Relaxed structures: Sr4MgZnN4

Films of Sr4MgZnN4 with (100) faces were cut to different thicknesses. Each has the bulk's composition, and bare surfaces. Indices refer to the conventional cell of the ordered crystal (Cmmm). On the tetragonal axes of the simpler crystal in which Mg and Zn aren't told apart, (100) is of the type {110}. The in-plane lattice was held at the bulk's, and all atoms relaxed.

Sr4MgZnN4 (Cmmm), relaxed in PBEsol (VASP):
{"group": "Cmmm", "cell": {"a": 5.395, "b": 13.178, "c": 5.39}, "sites": [["Mg", "2a", 0, 0, 0], ["N", "4i", 0, 0.1481, 0], ["N", "4j", 0, 0.3607, 0.5], ["Sr", "4i", 0, 0.3392, 0], ["Sr", "4j", 0, 0.1639, 0.5], ["Zn", "2c", 0, 0.5, 0.5]]}

The (100) surface of Sr4MgZnN4 (Cmmm), 5.4 Å film, relaxed in r2SCAN (VASP):
20
Lattice="13.2535 0 0 0 5.4386 0 0 0 15.6977" pbc="T T F"
Mg 6.627 0 6.309
Sr 4.354 2.719 6.463
Sr 8.899 2.719 6.463
Sr 2.114 0 6.578
N 4.673 0 6.564
N 8.581 0 6.564
Sr 11.139 0 6.578
Zn 0 2.719 6.636
N 1.843 2.719 6.69
N 11.41 2.719 6.69
N 4.784 2.719 9.007
N 8.47 2.719 9.007
N 1.954 0 9.134
Sr 4.513 0 9.12
Sr 8.741 0 9.12
N 11.299 0 9.134
Zn 6.627 2.719 9.062
Sr 2.273 2.719 9.234
Sr 10.981 2.719 9.234
Mg 0 0 9.389

The (100) surface of Sr4MgZnN4 (Cmmm), 5.4 Å film, relaxed in PBEsol (VASP):
20
Lattice="13.1784 0 0 0 5.3904 0 0 0 15.6977" pbc="T T F"
Mg 6.589 0 6.354
Sr 4.322 2.695 6.468
Sr 8.856 2.695 6.468
Sr 2.102 0 6.587
N 4.624 0 6.577
N 8.555 0 6.577
Sr 11.076 0 6.587
Zn 0 2.695 6.678
N 1.838 2.695 6.712
N 11.34 2.695 6.712
N 4.751 2.695 8.986
Zn 6.589 2.695 9.019
N 8.428 2.695 8.986
N 1.965 0 9.12
Sr 4.487 0 9.111
Sr 8.691 0 9.111
N 11.213 0 9.12
Sr 2.267 2.695 9.229
Sr 10.912 2.695 9.229
Mg 0 0 9.343

The (100) surface of Sr4MgZnN4 (Cmmm), 8.1 Å film, relaxed in r2SCAN (VASP):
30
Lattice="13.2535 0 0 0 5.4386 0 0 0 18.3953" pbc="T T F"
Mg 6.627 0 6.227
Sr 2.171 0 6.528
N 4.691 0 6.548
N 8.563 0 6.548
Sr 11.082 0 6.528
Zn 0 2.719 6.501
N 1.841 2.719 6.584
Sr 4.364 2.719 6.551
Sr 8.889 2.719 6.551
N 11.413 2.719 6.584
Mg 0 0 9.198
N 1.959 0 9.198
Sr 4.576 0 9.198
Sr 8.678 0 9.198
N 11.295 0 9.198
Sr 2.134 2.719 9.198
N 4.777 2.719 9.198
Zn 6.627 2.719 9.198
N 8.477 2.719 9.198
Sr 11.12 2.719 9.198
N 4.691 0 11.847
N 8.563 0 11.847
N 1.841 2.719 11.812
Sr 4.364 2.719 11.844
Sr 8.889 2.719 11.844
N 11.413 2.719 11.812
Sr 2.171 0 11.867
Sr 11.082 0 11.867
Zn 0 2.719 11.894
Mg 6.627 0 12.168

The (100) surface of Sr4MgZnN4 (Cmmm), 8.1 Å film, relaxed in PBEsol (VASP):
30
Lattice="13.1784 0 0 0 5.3904 0 0 0 18.3953" pbc="T T F"
Mg 6.589 0 6.275
Zn 0 2.695 6.542
Sr 2.154 0 6.553
N 4.643 0 6.571
N 8.535 0 6.571
Sr 11.024 0 6.553
N 1.836 2.695 6.607
Sr 4.335 2.695 6.572
Sr 8.844 2.695 6.572
N 11.342 2.695 6.607
Mg 0 0 9.198
N 1.968 0 9.198
Sr 4.548 0 9.198
Sr 8.63 0 9.198
N 11.21 0 9.198
Sr 2.127 2.695 9.198
N 4.744 2.695 9.198
Zn 6.589 2.695 9.198
N 8.435 2.695 9.198
Sr 11.051 2.695 9.198
Sr 2.154 0 11.842
N 4.643 0 11.824
N 8.535 0 11.824
Sr 11.024 0 11.842
N 1.836 2.695 11.788
Sr 4.335 2.695 11.824
Sr 8.844 2.695 11.824
N 11.342 2.695 11.788
Zn 0 2.695 11.853
Mg 6.589 0 12.12

The (100) surface of Sr4MgZnN4 (Cmmm), 10.8 Å film, relaxed in r2SCAN (VASP):
40
Lattice="13.2535 0 0 0 5.4386 0 0 0 21.093" pbc="T T F"
Mg 6.627 0 6.242
Sr 2.171 0 6.508
N 4.685 0 6.537
N 8.568 0 6.537
Sr 11.082 0 6.508
Zn 0 2.719 6.538
Sr 4.36 2.719 6.524
Sr 8.893 2.719 6.524
N 1.841 2.719 6.611
N 11.413 2.719 6.611
Mg 0 0 9.119
N 4.783 2.719 9.14
Zn 6.627 2.719 9.13
N 8.471 2.719 9.14
N 1.95 0 9.158
Sr 4.53 0 9.18
Sr 8.724 0 9.18
N 11.304 0 9.158
Sr 2.153 2.719 9.228
Sr 11.101 2.719 9.228
Sr 2.097 0 11.913
N 4.677 0 11.935
N 8.577 0 11.935
Sr 11.157 0 11.913
Sr 4.474 2.719 11.865
Sr 8.78 2.719 11.865
Mg 6.627 0 11.974
Zn 0 2.719 11.963
N 1.844 2.719 11.953
N 11.41 2.719 11.953
N 4.786 2.719 14.482
N 8.467 2.719 14.482
N 1.941 0 14.556
Sr 4.456 0 14.585
Sr 8.798 0 14.585
N 11.312 0 14.556
Sr 2.267 2.719 14.569
Zn 6.627 2.719 14.555
Sr 10.987 2.719 14.569
Mg 0 0 14.851

The (100) surface of Sr4MgZnN4 (Cmmm), 10.8 Å film, relaxed in PBEsol (VASP):
40
Lattice="13.1784 0 0 0 5.3904 0 0 0 21.093" pbc="T T F"
Mg 6.589 0 6.304
Sr 2.155 0 6.544
Sr 11.023 0 6.544
N 4.638 0 6.574
N 8.541 0 6.574
Zn 0 2.695 6.592
Sr 4.33 2.695 6.556
Sr 8.848 2.695 6.556
N 1.836 2.695 6.651
N 11.343 2.695 6.651
Mg 0 0 9.124
N 4.75 2.695 9.147
Zn 6.589 2.695 9.131
N 8.429 2.695 9.147
N 1.959 0 9.169
Sr 4.507 0 9.194
Sr 8.671 0 9.194
N 11.219 0 9.169
Sr 2.145 2.695 9.242
Sr 11.033 2.695 9.242
Sr 2.082 0 11.899
N 4.63 0 11.924
N 8.548 0 11.924
Sr 11.096 0 11.899
N 1.839 2.695 11.946
Sr 4.444 2.695 11.851
Sr 8.734 2.695 11.851
N 11.339 2.695 11.946
Mg 6.589 0 11.969
Zn 0 2.695 11.962
N 4.753 2.695 14.442
N 8.425 2.695 14.442
N 1.951 0 14.519
Sr 4.434 0 14.549
Sr 8.745 0 14.549
N 11.227 0 14.519
Sr 2.259 2.695 14.537
Zn 6.589 2.695 14.501
Sr 10.919 2.695 14.537
Mg 0 0 14.789
